Relaxed structures: MgPtSn

In MgPtSn, every Sn atom was replaced by Si or Sb. Each began in the structure of MgPtSn, and the atoms and the lattice relaxed within its symmetry.

MgPtSn (F-43m), relaxed in PBEsol+SOC (our DFT code):
{"group": "F-43m", "cell": {"a": 6.271}, "sites": [["Mg", "4a", 0, 0, 0], ["Pt", "4c", 0.25, 0.25, 0.25], ["Sn", "4b", 0, 0, 0.5]]}

MgPtSn (F-43m), relaxed in MS1 (VASP):
{"group": "F-43m", "cell": {"a": 6.279}, "sites": [["Mg", "4a", 0, 0, 0], ["Pt", "4c", 0.25, 0.25, 0.25], ["Sn", "4b", 0, 0, 0.5]]}

MgPtSn (F-43m), relaxed in HSE12 (our DFT code):
{"group": "F-43m", "cell": {"a": 6.29}, "sites": [["Mg", "4a", 0, 0, 0], ["Pt", "4c", 0.25, 0.25, 0.25], ["Sn", "4b", 0, 0, 0.5]]}

MgPtSi (F-43m), relaxed in PBEsol (VASP):
{"group": "F-43m", "cell": {"a": 5.918}, "sites": [["Mg", "4a", 0, 0, 0], ["Pt", "4c", 0.25, 0.25, 0.25], ["Si", "4b", 0, 0, 0.5]]}

MgPtSi (F-43m), relaxed in PBEsol+SOC (our DFT code):
{"group": "F-43m", "cell": {"a": 5.91}, "sites": [["Mg", "4a", 0, 0, 0], ["Pt", "4c", 0.25, 0.25, 0.25], ["Si", "4b", 0, 0, 0.5]]}

MgPtSi (F-43m), relaxed in MS1 (VASP):
{"group": "F-43m", "cell": {"a": 5.925}, "sites": [["Mg", "4a", 0, 0, 0], ["Pt", "4c", 0.25, 0.25, 0.25], ["Si", "4b", 0, 0, 0.5]]}

MgPtSi (F-43m), relaxed in r2SCAN+SOC (our DFT code):
{"group": "F-43m", "cell": {"a": 5.921}, "sites": [["Mg", "4a", 0, 0, 0], ["Pt", "4c", 0.25, 0.25, 0.25], ["Si", "4b", 0, 0, 0.5]]}

MgPtSi (F-43m), relaxed in HSE06 (our DFT code):
{"group": "F-43m", "cell": {"a": 5.928}, "sites": [["Mg", "4a", 0, 0, 0], ["Pt", "4c", 0.25, 0.25, 0.25], ["Si", "4b", 0, 0, 0.5]]}

MgPtSi (F-43m), relaxed in HSE12 (our DFT code):
{"group": "F-43m", "cell": {"a": 5.921}, "sites": [["Mg", "4a", 0, 0, 0], ["Pt", "4c", 0.25, 0.25, 0.25], ["Si", "4b", 0, 0, 0.5]]}

MgPtSi (F-43m), relaxed in LDA (SIESTA):
{"group": "F-43m", "cell": {"a": 5.888}, "sites": [["Mg", "4a", 0, 0, 0], ["Pt", "4c", 0.25, 0.25, 0.25], ["Si", "4b", 0, 0, 0.5]]}

MgPtSb (F-43m), relaxed in PBEsol+SOC (our DFT code):
{"group": "F-43m", "cell": {"a": 6.268}, "sites": [["Mg", "4a", 0, 0, 0], ["Pt", "4c", 0.25, 0.25, 0.25], ["Sb", "4b", 0, 0, 0.5]]}

MgPtSb (F-43m), relaxed in MS1 (VASP):
{"group": "F-43m", "cell": {"a": 6.272}, "sites": [["Mg", "4a", 0, 0, 0], ["Pt", "4c", 0.25, 0.25, 0.25], ["Sb", "4b", 0, 0, 0.5]]}

MgPtSb (F-43m), relaxed in HSE06 (our DFT code):
{"group": "F-43m", "cell": {"a": 6.278}, "sites": [["Mg", "4a", 0, 0, 0], ["Pt", "4c", 0.25, 0.25, 0.25], ["Sb", "4b", 0, 0, 0.5]]}

MgPtSb (F-43m), relaxed in HSE12 (our DFT code):
{"group": "F-43m", "cell": {"a": 6.269}, "sites": [["Mg", "4a", 0, 0, 0], ["Pt", "4c", 0.25, 0.25, 0.25], ["Sb", "4b", 0, 0, 0.5]]}
